Magnetic moments of ErZr2NbNi8 (R3m)

The starting structure is that of Zr3NbZn8 (R3m), with the Zr on one of its sites replaced by Er, and Zn replaced by Ni.

Method
VASP relaxed the atoms and the lattice in PBE, with PBE PAW potentials (Ni_pv, Zr_sv, Nb_pv, Er_3), a 520 eV cutoff, Gaussian smearing of 0.1 eV and 6×6×6 k-points along the computed cell's own vectors. The spins are collinear and spin–orbit coupling is left out, so no moment has an orbital part. An atom's moment is the part within a sphere round it, so the atoms' moments needn't add up to the cell's.

Computing times, on virtual CPUs of a shared server
Method | k-points | Work | Runs | Total CPU time
PBE (VASP) | 6×6×6 | 1 cell of 12 atoms, relaxed | 5 | 12 h
A total includes any relaxation, mostly from another method's geometry, and further runs for band edges, spin states, other properties or references, whose cells and meshes can differ.

The 4f electrons of Er are frozen in the core, as in Er³⁺, so no computed moment includes theirs. By Hund's rules the free ion has 9 μB, from spin and orbit together, and a crystal's field can lower that. The PBE formation energy is against the pure elements, each relaxed by the same method, and has no fitted corrections. In a test on known compounds, such values lay typically 0.05 eV per atom from measured enthalpies, and over 0.18 in one case of ten. It doesn't show whether the crystal is stable against other compounds.

Structure
The crystal is trigonal, R3m (No. 160, hexagonal axes), with a = 4.927 Å, c = 24.048 Å. These and the sites are of the conventional cell, and the computed one has 12 atoms.

Element | Site | Position | Spin moment in PBE, without the 4f electrons of Er (μB)
Ni | 9b | 0.1648, 0.3295, 0.2733 | 0.00
Ni | 9b | 0.3301, 0.1651, 0.1039 | 0.00
Ni | 3a | 0, 0, 0.1892 | 0.00
Ni | 3a | 0, 0, 0.6886 | 0.00
Zr | 3a | 0, 0, 0.3765 | 0.00
Zr | 3a | 0, 0, 0.9920 | 0.00
Nb | 3a | 0, 0, 0.8668 | 0.00
Er | 3a | 0, 0, 0.5052 | 0.00

Results
Property | Method and value
Net spin moment of the 12-atom cell, without the 4f electrons of Er | PBE gives 0.00 μB
Formation energy | PBE gives −0.342 eV/atom
Volume | PBE gives 14.04 Å³ per atom

In PBE the state given has no atom with a moment of 0.1 μB or more, and no gap or one of under 0.1 eV. Its spins started with sizes of 1.5 μB on Ni. The crystal was first relaxed from a start with parallel spins, and two other patterns of signs were then tried at that geometry. Both ended with much the same moments as the first. An order that wasn't tried may lie lower. The relaxation kept the symmetry of the atoms and their starting spins. Any distortions of under 0.02 Å were then averaged out.